Computed properties of WSn3S6Te2 (P3m1)

WSn3S6Te2 was derived from WMo3S6Te2 (P3m1; itself made from MoS2 by substitution) by replacing Mo by Sn.

Method
We optimised the atoms and lattice with plane-wave r2SCAN+rVV10 in our DFT code, keeping the symmetry. We then ran the hybrid HSE06 (our DFT code) on the result. For comparison we relaxed it with rVV10 (our DFT code).

Computing times, on virtual CPUs of a shared AMD EPYC server
Method | k-points | One run
r2SCAN+rVV10 (our DFT code) | 11×11×1 | 65 s on 1 CPU
rVV10 (our DFT code) | 11×11×1 | 39 s on 1 CPU
r2SCAN (VASP) | 11×11×1 | not given
MS0 (VASP) | 11×11×1 | not given
HSE06 (our DFT code) | 10×10×1 | 2.3 min on 6 CPUs
HSE12s (VASP) | 6×6×1 | not given
HSE06 (VASP) | 10×10×1 | not given
One run is the wall time to compute the 12-atom cell from scratch, at fixed geometry with those k-points, plus any analysis of its bands, orbitals and charges, which differs between methods. HSE06 (VASP) takes its exact exchange from every second k-point along each axis.

A machine-learned potential finds that this structure, once disturbed, distorts and gains at least 136 meV per atom. The formation energy's elemental references include the S8 molecule. HSE06 tends to make a metal's bands too wide and its moments too large, so a GGA is often nearer to measurement. The density of states is a broadened average over interpolated bands, and can be 20% or more from the value at the Fermi level itself.

Structure
The crystal is trigonal, P3m1 (No. 156), with a = 3.521 Å, c = 26.165 Å. Its sites are S 1c (2/3, 1/3, 0.2955), 1b (1/3, 2/3, 0.1833), 1b (1/3, 2/3, 0.0603), 1c (2/3, 1/3, 0.8244), 1b (1/3, 2/3, 0.7100), 1c (2/3, 1/3, 0.9474); Sn 1c (2/3, 1/3, 0.1217), 1c (2/3, 1/3, 0.6511), 1b (1/3, 2/3, 0.8860); Te 1c (2/3, 1/3, 0.4193), 1b (1/3, 2/3, 0.5520); W 1b (1/3, 2/3, 0.3490).

Properties
Method | Formation energy (eV/atom) | Volume per atom (Å³) | Density of states within 0.4 eV of E_F (states/eV per atom) | Highest phonon at Γ (cm⁻¹)
r2SCAN+rVV10 | −0.251 | 23.41 | 0.20 | 372
HSE06 | n/a | n/a | 0.16 | n/a
rVV10 | −0.205 | 24.28 | 0.28 | 334

It has no band gap in r2SCAN+rVV10, and the states at the Fermi level are mainly Te p and S p. It has none in HSE06 either.

Stability
At 0 K, r2SCAN+rVV10 finds it unstable, with imaginary vibration at the zone centre (down to 93i cm⁻¹).